Relaxed structures: Ag5ZnP

In Ag5ZnP, a fraction x of the P atoms was replaced by As. Every composition used one cell of 14 atoms with 2 of these sites, and the atoms and the lattice relaxed.

Ag5ZnP (P4/mmm), relaxed in r2SCAN (our DFT code):
{"group": "P4/mmm", "cell": {"a": 4.273, "c": 6.701}, "sites": [["Ag", "1a", 0, 0, 0], ["Ag", "4i", 0, 0.5, 0.2763], ["P", "1b", 0, 0, 0.5], ["Zn", "1c", 0.5, 0.5, 0]]}

Ag5ZnP (P4/mmm), relaxed in PBEsol (our DFT code):
{"group": "P4/mmm", "cell": {"a": 4.193, "c": 6.693}, "sites": [["Ag", "1a", 0, 0, 0], ["Ag", "4i", 0, 0.5, 0.2787], ["P", "1b", 0, 0, 0.5], ["Zn", "1c", 0.5, 0.5, 0]]}

Ag5ZnP (P4/mmm), relaxed in BEEF-vdW (VASP):
{"group": "P4/mmm", "cell": {"a": 4.375, "c": 6.822}, "sites": [["Ag", "1a", 0, 0, 0], ["Ag", "4i", 0, 0.5, 0.2794], ["P", "1b", 0, 0, 0.5], ["Zn", "1c", 0.5, 0.5, 0]]}

Ag5ZnP (P4/mmm), relaxed in r2SCAN+SOC (our DFT code):
{"group": "P4/mmm", "cell": {"a": 4.268, "c": 6.711}, "sites": [["Ag", "1a", 0, 0, 0], ["Ag", "4i", 0, 0.5, 0.2763], ["P", "1b", 0, 0, 0.5], ["Zn", "1c", 0.5, 0.5, 0]]}

Ag5ZnP (P4/mmm), relaxed in HSE12s (our DFT code):
{"group": "P4/mmm", "cell": {"a": 4.362, "c": 6.637}, "sites": [["Ag", "1a", 0, 0, 0], ["Ag", "4i", 0, 0.5, 0.2791], ["P", "1b", 0, 0, 0.5], ["Zn", "1c", 0.5, 0.5, 0]]}

Ag5ZnP (P4/mmm), relaxed in HSE06 (our DFT code):
{"group": "P4/mmm", "cell": {"a": 4.343, "c": 6.637}, "sites": [["Ag", "1a", 0, 0, 0], ["Ag", "4i", 0, 0.5, 0.2791], ["P", "1b", 0, 0, 0.5], ["Zn", "1c", 0.5, 0.5, 0]]}

Ag10Zn2AsP (I4/mmm), relaxed in PBEsol (our DFT code):
{"group": "I4/mmm", "cell": {"a": 6.006, "c": 13.356}, "sites": [["Ag", "4e", 0, 0, 0.2454], ["Ag", "16m", 0.2446, 0.2446, 0.3863], ["As", "2a", 0, 0, 0], ["P", "2b", 0, 0, 0.5], ["Zn", "4d", 0, 0.5, 0.25]]}

Ag10Zn2AsP (I4/mmm), relaxed in BEEF-vdW (VASP):
{"group": "I4/mmm", "cell": {"a": 6.324, "c": 13.42}, "sites": [["Ag", "4e", 0, 0, 0.2438], ["Ag", "16m", 0.2435, 0.2435, 0.3863], ["As", "2a", 0, 0, 0], ["P", "2b", 0, 0, 0.5], ["Zn", "4d", 0, 0.5, 0.25]]}

Ag10Zn2AsP (I4/mmm), relaxed in r2SCAN+SOC (our DFT code):
{"group": "I4/mmm", "cell": {"a": 6.123, "c": 13.337}, "sites": [["Ag", "4e", 0, 0, 0.245], ["Ag", "16m", 0.2445, 0.2445, 0.3851], ["As", "2a", 0, 0, 0], ["P", "2b", 0, 0, 0.5], ["Zn", "4d", 0, 0.5, 0.25]]}

Ag10Zn2AsP (I4/mmm), relaxed in HSE12s (our DFT code):
{"group": "I4/mmm", "cell": {"a": 6.272, "c": 13.139}, "sites": [["Ag", "4e", 0, 0, 0.2445], ["Ag", "16m", 0.2442, 0.2442, 0.3867], ["As", "2a", 0, 0, 0], ["P", "2b", 0, 0, 0.5], ["Zn", "4d", 0, 0.5, 0.25]]}

Ag10Zn2AsP (I4/mmm), relaxed in HSE06 (our DFT code):
{"group": "I4/mmm", "cell": {"a": 6.248, "c": 13.129}, "sites": [["Ag", "4e", 0, 0, 0.2445], ["Ag", "16m", 0.2441, 0.2441, 0.3866], ["As", "2a", 0, 0, 0], ["P", "2b", 0, 0, 0.5], ["Zn", "4d", 0, 0.5, 0.25]]}

Ag5ZnAs (P4/mmm), relaxed in r2SCAN (our DFT code):
{"group": "P4/mmm", "cell": {"a": 4.372, "c": 6.687}, "sites": [["Ag", "1a", 0, 0, 0], ["Ag", "4i", 0, 0.5, 0.264], ["As", "1b", 0, 0, 0.5], ["Zn", "1c", 0.5, 0.5, 0]]}

Ag5ZnAs (P4/mmm), relaxed in PBEsol (our DFT code) (doubtful: it relaxed to a cell whose proportions differ from the given one's by over 8%):
{"group": "P4/mmm", "cell": {"a": 4.2, "c": 6.957}, "sites": [["Ag", "1a", 0, 0, 0], ["Ag", "4i", 0, 0.5, 0.2656], ["As", "1b", 0, 0, 0.5], ["Zn", "1c", 0.5, 0.5, 0]]}

Ag5ZnAs (P4/mmm), relaxed in BEEF-vdW (VASP):
{"group": "P4/mmm", "cell": {"a": 4.552, "c": 6.647}, "sites": [["Ag", "1a", 0, 0, 0], ["Ag", "4i", 0, 0.5, 0.2659], ["As", "1b", 0, 0, 0.5], ["Zn", "1c", 0.5, 0.5, 0]]}

Ag5ZnAs (P4/mmm), relaxed in r2SCAN+SOC (our DFT code):
{"group": "P4/mmm", "cell": {"a": 4.355, "c": 6.727}, "sites": [["Ag", "1a", 0, 0, 0], ["Ag", "4i", 0, 0.5, 0.2641], ["As", "1b", 0, 0, 0.5], ["Zn", "1c", 0.5, 0.5, 0]]}

Ag5ZnAs (P4/mmm), relaxed in HSE12s (our DFT code):
{"group": "P4/mmm", "cell": {"a": 4.495, "c": 6.535}, "sites": [["Ag", "1a", 0, 0, 0], ["Ag", "4i", 0, 0.5, 0.268], ["As", "1b", 0, 0, 0.5], ["Zn", "1c", 0.5, 0.5, 0]]}

Ag5ZnAs (P4/mmm), relaxed in HSE06 (our DFT code):
{"group": "P4/mmm", "cell": {"a": 4.477, "c": 6.535}, "sites": [["Ag", "1a", 0, 0, 0], ["Ag", "4i", 0, 0.5, 0.2677], ["As", "1b", 0, 0, 0.5], ["Zn", "1c", 0.5, 0.5, 0]]}
